Crystal record: Ta3W2Mo3 (Imm2)

The starting structure is that of Ta (Fm-3m), with 1/4 of the Ta replaced by W and 3/8 of the Ta replaced by Mo in one ordered arrangement.

VASP relaxed the cell in r2SCAN, with PBE PAW potentials (Mo_sv, Ta_pv, W_sv), a 450 eV cutoff, Gaussian smearing of 0.1 eV. A copy was also relaxed with the machine-learned potential PET-MAD-S 1.6.

Computing times, on virtual CPUs of a shared Intel Xeon server
Method | k-points | One run
r2SCAN (VASP) | 12×12×12 | 3.2 min on 12 CPUs
rMS-RPBEl (VASP) | 12×12×12 | 3.8 min on 8 CPUs
PET-MAD-S 1.6 | n/a | under 1 s on 1 CPU
One run is the wall time to compute the 8-atom cell from scratch, at fixed geometry with those k-points, plus any analysis of its bands, orbitals and charges, which differs between methods.

The density of states is a broadened average over interpolated bands, and can be 20% or more from the value at the Fermi level itself. The k-mesh alone can make changes of about 3% in the density of states, so its trend here is hardly resolved.

Formation energy (eV/atom): r2SCAN gives −0.090, PET-MAD-S 1.6 gives −0.068
Volume per atom (Å³): r2SCAN gives 16.54, PET-MAD-S 1.6 gives 16.57
Bulk modulus (GPa): PET-MAD-S 1.6 gives 183
Density of states at E_F (states/eV per atom): r2SCAN gives 0.52

It has no band gap in r2SCAN, and the states at the Fermi level are mainly Ta d and Mo d. The force field EAM disagrees on the bulk modulus, giving 246 GPa.

At 0 K, PET-MAD-S 1.6 finds no imaginary vibration in a supercell of 64 atoms.

The crystal is orthorhombic (Imm2). Its primitive cell in POSCAR format:
Ta3W2Mo3
1.0
-3.2024 0 0
0 0 -4.567
1.6012 -9.0468 -2.2836
Mo Ta W
3 3 2
Direct
0.0036 0.9964 0.0072
0.247 0.753 0.4939
0.6254 0.8746 0.2509
0.3756 0.1244 0.7512
0.5025 0.4975 0.005
0.8708 0.6292 0.7415
0.7473 0.2527 0.4947
0.1278 0.3722 0.2557